La2ZnSi (P4/mmm)

The starting structure is a calculated one from the Alexandria database (agm003182055).

How was it computed?
PBEsol: plane-wave DFT (VASP), gave the structure
HSE06: hybrid DFT (our DFT code), relaxed for itself
SevenNet-0: machine-learned potential, relaxed for itself

Computing times, on virtual CPUs of a shared Intel Xeon server
Method | k-points | One run
PBEsol (VASP) | 7×7×9 | not given
TM (VASP) | 7×7×9 | not given
r2SCAN (our DFT code) | 7×7×9 | 50 s on 1 CPU
HSE06 (our DFT code) | 6×6×7 | 81 s on 12 CPUs
RPA@r2SCAN (VASP) | n/a | not given
SevenNet-0 | n/a | under 1 s on 1 CPU
One run is the wall time to compute the 4-atom cell from scratch, at fixed geometry with those k-points, plus any analysis of its bands, orbitals and charges, which differs between methods. The RPA's time for a cell covers about twenty starts of its program, on the primitive cell and several k-meshes, which count as one run.

A machine-learned potential finds that this structure, once disturbed, distorts and gains at least 34 meV per atom. HSE06 tends to make a metal's bands too wide and its moments too large, so a GGA is often nearer to measurement. The density of states is a broadened average over interpolated bands, and can be 20% or more from the value at the Fermi level itself.

Where are the atoms?
data_La2ZnSi
_symmetry_space_group_name_H-M 'P4/mmm'
_symmetry_Int_Tables_number 123
_cell_length_a 5.046
_cell_length_b 5.046
_cell_length_c 3.856
_cell_angle_alpha 90
_cell_angle_beta 90
_cell_angle_gamma 90
loop_
_atom_site_label
_atom_site_fract_x
_atom_site_fract_y
_atom_site_fract_z
Si1 0.5 0.5 0
Zn1 0 0 0
La1 0 0.5 0.5

What does the calculation predict?
Property | PBEsol | HSE06 | SevenNet-0
Formation energy (eV/atom) | −0.457 | −0.494 | −0.469
Volume per atom (Å³) | 24.55 | 25.88 | 25.93
Bulk modulus (GPa) | n/a | n/a | 50
Density of states at E_F (states/eV per atom) | 0.56 | 0.43 | n/a
Highest phonon at Γ (cm⁻¹) | n/a | n/a | 163

It has no band gap in PBEsol. It has none in HSE06 either. With 9×9×12 k-points in place of 7×7×9, PBEsol gives a density of states at E_F of 0.61 states/eV per atom. Local-orbital PBEsol in the program CP2K disagrees on the highest TO phonon at Γ, giving 211 cm⁻¹.

What is known of its stability?
At 0 K, local-orbital PBEsol in the program CP2K finds it unstable, with imaginary vibration at the zone centre (down to 98i cm⁻¹), though r2SCAN in our DFT code finds no imaginary vibration at the zone centre. The RPA's numerical error is about 5 meV per atom in a crystal with a clear gap and 15 in one without, or at times three times that, so it doesn't resolve smaller differences. In RPA@r2SCAN (VASP), at the PBEsol geometry and so with some strain energy, this crystal's formation energy from the elements is −0.414 eV/atom.